Crystal record: Nd2Fe12Ga5 (R-3m)

The starting structure is that of Dy2Cu12Ga5 (R-3m), with Dy replaced by Nd, and Cu replaced by Fe.

VASP relaxed the atoms and the lattice in PBE, with PBE PAW potentials (Fe_pv, Ga_d, Nd_3), a 520 eV cutoff, Gaussian smearing of 0.1 eV and 4×4×4 k-points along the computed cell's own vectors. The spins are collinear and spin–orbit coupling is left out, so no moment has an orbital part. An atom's moment is the part within a sphere round it, so the atoms' moments needn't add up to the cell's. In a test, such moments on V to Ni lay typically 0.2 to 0.4 μB from measured ordered moments. In a test, a search of spin orders like the one below ended with antiparallel spins for three in four known antiferromagnets, and with parallel ones for seven in eight ferromagnets.

Computing times, on virtual CPUs of a shared Intel Xeon server
Method | k-points | Work | Runs | Total CPU time
PBE (VASP) | 4×4×4 | 1 cell of 19 atoms, relaxed | 6 | 5 h
A total includes any relaxation, mostly from another method's geometry, and further runs for band edges, spin states, other properties or references, whose cells and meshes can differ.

The 4f electrons of Nd are frozen in the core, as in Nd³⁺, so no computed moment includes theirs. By Hund's rules the free ion has 3.27 μB, from spin and orbit together, and a crystal's field can lower that. The PBE formation energy is against the pure elements, each relaxed by the same method, and has no fitted corrections. In a test on known compounds, such values lay typically 0.05 eV per atom from measured enthalpies, and over 0.18 in one case of ten. It doesn't show whether the crystal is stable against other compounds.

The crystal is trigonal, R-3m (No. 166, hexagonal axes), with a = 8.653 Å, c = 12.688 Å. These and the sites are of the conventional cell, and the computed one has 19 atoms.

Element | Site | Position | Spin moment in PBE, without the 4f electrons of Nd (μB)
Fe | 18f | 0, 0.3088, 0 | 2.28
Fe | 18h | 0.0027, 0.5014, 0.1585 | 2.09
Ga | 9d | 0, 1/2, 1/2 | −0.11
Ga | 6c | 0, 0, 0.0965 | −0.07
Nd | 6c | 0, 0, 0.3476 | −0.22

Net spin moment of the 19-atom cell, without the 4f electrons of Nd: PBE gives 24.51 μB
Formation energy: PBE gives −0.059 eV/atom
Volume: PBE gives 14.43 Å³ per atom

In PBE the state given has parallel spins, and no gap or one of under 0.1 eV. Its spins started with sizes of 3 μB on Fe. The crystal was first relaxed from a start with parallel spins, and two other patterns of signs were then tried at that geometry. The first state is the one given. The nearest other had antiparallel spins that don't cancel, with a net moment of 20.85 μB for this cell, and lay 57 meV per atom of Fe above it. An order that wasn't tried may lie lower. The relaxation kept the symmetry of the atoms and their starting spins. Any distortions of under 0.02 Å were then averaged out.